Relaxed structures: VO2

The amount of Ru in VO2 was varied, by putting it in place of one V atom in cells of 24 and 12 atoms. In each cell the atoms and the lattice relaxed.

Ru substituting for V in VO2 (P42/mnm), 12.5% Ru, spin-polarized, relaxed in r2SCAN (doubtful):
{"group": "Immm", "cell": {"a": 6.449, "b": 6.475, "c": 11.3}, "sites": [["O", "4e", 0.1951, 0, 0], ["O", "4f", 0.198, 0, 0.5], ["O", "8l", 0, 0.291, 0.3684], ["O", "8l", 0, 0.3046, 0.1232], ["O", "8m", 0.2003, 0, 0.2456], ["Ru", "2b", 0, 0.5, 0.5], ["V", "2d", 0, 0.5, 0], ["V", "4i", 0, 0, 0.1277], ["V", "4i", 0, 0, 0.377], ["V", "4j", 0, 0.5, 0.2565]]}

Ru substituting for V in VO2 (P42/mnm), 12.5% Ru, spin-polarized, relaxed in PBEsol:
{"group": "Immm", "cell": {"a": 6.451, "b": 6.485, "c": 11.101}, "sites": [["O", "4e", 0.1979, 0, 0], ["O", "4f", 0.1989, 0, 0.5], ["O", "8l", 0, 0.289, 0.3686], ["O", "8l", 0, 0.3021, 0.1233], ["O", "8m", 0.2023, 0, 0.2474], ["Ru", "2b", 0, 0.5, 0.5], ["V", "2d", 0, 0.5, 0], ["V", "4i", 0, 0, 0.1247], ["V", "4i", 0, 0, 0.3749], ["V", "4j", 0, 0.5, 0.2579]]}

Ru substituting for V in VO2 (P42/mnm), 25% Ru, spin-polarized, relaxed in r2SCAN (doubtful):
{"group": "Immm", "cell": {"a": 5.662, "b": 6.463, "c": 6.495}, "sites": [["O", "4g", 0, 0.1974, 0], ["O", "4h", 0, 0.3023, 0.5], ["O", "8m", 0.2403, 0, 0.294], ["Ru", "2d", 0, 0.5, 0], ["V", "2c", 0, 0, 0.5], ["V", "4e", 0.2499, 0.5, 0.5]]}

Ru substituting for V in VO2 (P42/mnm), 25% Ru, spin-polarized, relaxed in PBEsol:
{"group": "Immm", "cell": {"a": 5.502, "b": 6.479, "c": 6.532}, "sites": [["O", "4g", 0, 0.2004, 0], ["O", "4h", 0, 0.2987, 0.5], ["O", "8m", 0.2387, 0, 0.2906], ["Ru", "2d", 0, 0.5, 0], ["V", "2c", 0, 0, 0.5], ["V", "4e", 0.2475, 0, 0]]}
